Computed properties of Cr3Fe3Ge2 (P-6m2)

Cr3Fe3Ge2 was modelled from Cr3Fe3Sn2 (P-6m2; itself made from Mn3Sn by substitution) by replacing Sn by Ge.

The geometry is from PBE (VASP, 500 eV cutoff) under symmetry constraints. Single-point runs followed with TPSS (VASP). Values from the machine-learned potential PET-OMat-S follow a separate relaxation.

Computing times, on virtual CPUs of a shared server
Method | k-points | One run
PBE (VASP) | 7×7×8 | 3.9 min on 2 CPUs
TPSS (VASP) | 7×7×8 | 6.1 min on 2 CPUs
PET-OMat-S | n/a | under 1 s on 1 CPU
One run is the wall time to compute the 8-atom cell from scratch, at fixed geometry with those k-points, plus any analysis of its bands, orbitals and charges, which differs between methods.

The density of states is a broadened average over interpolated bands, and can be 20% or more from the value at the Fermi level itself. Bulk Cr3Fe3Ge2 was computed with parallel spins. At its relaxed geometry under PBE, one antiparallel start ends about 60 meV per magnetic atom higher, and no other order was tried.

{"space_group": "P-6m2 (No. 187)", "abc_angstrom": [5.112, 5.112, 4.266], "angles": [90, 90, 120], "sites": [["Cr", "3k", 0.3222, 0.1611, 0.5], ["Fe", "3j", 0.1608, 0.3217, 0], ["Ge", "1e", 0.6667, 0.3333, 0], ["Ge", "1d", 0.3333, 0.6667, 0.5]]}

Property | PBE | PET-OMat-S | TPSS
Formation energy (eV/atom) | 0.011 | 0.015 | n/a
Spin moment per atom (μB) | 0.73 | n/a | 0.75
Volume per atom (Å³) | 12.07 | 12.13 | n/a
Bulk modulus (GPa) | n/a | 135 | n/a
Density of states at E_F (states/eV per atom) | 0.86 | n/a | 0.77

It has no band gap in PBE, and the states at the Fermi level are mainly Cr d and Fe d.

At 0 K, PET-OMat-S finds no imaginary vibration in a supercell of 64 atoms.